Relaxed structures: Y2PtTe

In Y2PtTe, every Pt atom was replaced by Ru or Pd. Each began in the structure of Y2PtTe, and the atoms and the lattice relaxed within its symmetry.

Y2PtTe (R-3m), relaxed in GAM (VASP):
{"group": "R-3m", "cell": {"a": 4.223, "c": 21.96}, "sites": [["Pt", "3a", 0, 0, 0], ["Te", "3b", 0, 0, 0.5], ["Y", "6c", 0, 0, 0.263]]}

Y2PtTe (R-3m), relaxed in r2SCAN+SOC (our DFT code):
{"group": "R-3m", "cell": {"a": 4.152, "c": 21.778}, "sites": [["Pt", "3a", 0, 0, 0], ["Te", "3b", 0, 0, 0.5], ["Y", "6c", 0, 0, 0.2631]]}

Y2PtTe (R-3m), relaxed in HSE06 (our DFT code):
{"group": "R-3m", "cell": {"a": 4.152, "c": 21.737}, "sites": [["Pt", "3a", 0, 0, 0], ["Te", "3b", 0, 0, 0.5], ["Y", "6c", 0, 0, 0.2629]]}

Y2RuTe (R-3m), unstable to distortion according to a learned potential, relaxed in PBEsol (our DFT code):
{"group": "R-3m", "cell": {"a": 4.03, "c": 21.544}, "sites": [["Ru", "3a", 0, 0, 0], ["Te", "3b", 0, 0, 0.5], ["Y", "6c", 0, 0, 0.2628]]}

Y2RuTe (R-3m), unstable to distortion according to a learned potential, relaxed in HSE06 (our DFT code):
{"group": "R-3m", "cell": {"a": 4.057, "c": 21.798}, "sites": [["Ru", "3a", 0, 0, 0], ["Te", "3b", 0, 0, 0.5], ["Y", "6c", 0, 0, 0.2632]]}

Y2PdTe (R-3m), relaxed in PBEsol (our DFT code):
{"group": "R-3m", "cell": {"a": 4.079, "c": 21.692}, "sites": [["Pd", "3a", 0, 0, 0], ["Te", "3b", 0, 0, 0.5], ["Y", "6c", 0, 0, 0.2609]]}

Y2PdTe (R-3m), relaxed in GAM (VASP):
{"group": "R-3m", "cell": {"a": 4.204, "c": 22.091}, "sites": [["Pd", "3a", 0, 0, 0], ["Te", "3b", 0, 0, 0.5], ["Y", "6c", 0, 0, 0.2605]]}

Y2PdTe (R-3m), relaxed in r2SCAN+SOC (our DFT code):
{"group": "R-3m", "cell": {"a": 4.146, "c": 21.861}, "sites": [["Pd", "3a", 0, 0, 0], ["Te", "3b", 0, 0, 0.5], ["Y", "6c", 0, 0, 0.2617]]}

Y2PdTe (R-3m), relaxed in HSE06 (our DFT code):
{"group": "R-3m", "cell": {"a": 4.14, "c": 21.867}, "sites": [["Pd", "3a", 0, 0, 0], ["Te", "3b", 0, 0, 0.5], ["Y", "6c", 0, 0, 0.2613]]}
